Tetragonal MgLi6Zn from first principles

MgLi6Zn was derived from MgAg6Zn (P4/mmm; itself made from MgAg3 by substitution) by replacing Ag by Li.

r2SCAN: meta-GGA DFT (VASP), gave the structure
PET-OMAD-S: machine-learned potential, relaxed for itself

Computing times, on virtual CPUs of a shared Intel Xeon server
Method | k-points | One run
r2SCAN (VASP) | 9×9×5 | 4.3 min on 1 CPU
LAK (VASP) | 9×9×5 | 4.6 min on 1 CPU
PET-OMAD-S | n/a | under 1 s on 1 CPU
One run is the wall time to compute the 8-atom cell from scratch, at fixed geometry with those k-points, plus any analysis of its bands, orbitals and charges, which differs between methods.

The cell's proportions changed by 40% as it relaxed. The density of states is a broadened average over interpolated bands, and can be 20% or more from the value at the Fermi level itself.

The crystal is tetragonal (P4/mmm). Its primitive cell in fractional coordinates:
a, b, c = 4.789, 4.789, 6.256 Å; α, β, γ = 90°, 90°, 90°
Mg 0 0 0.5
Zn 0 0 0
Li 0.5 0 0.2292
Li 0 0.5 0.2292
Li 0.5 0.5 0
Li 0.5 0 0.7708
Li 0 0.5 0.7708
Li 0.5 0.5 0.5

Property | r2SCAN | PET-OMAD-S
Formation energy (eV/atom) | −0.051 | −0.047
Volume per atom (Å³) | 17.93 | 17.83
Bulk modulus (GPa) | n/a | 21
Density of states at E_F (states/eV per atom) | 0.40 | n/a

It has no band gap in r2SCAN. Local-orbital LDA in the program SIESTA disagrees on the volume per atom, giving 16.45 Å³.

At 0 K, PET-OMAD-S finds it unstable, with imaginary vibration in a supercell of 64 atoms (down to 35i cm⁻¹).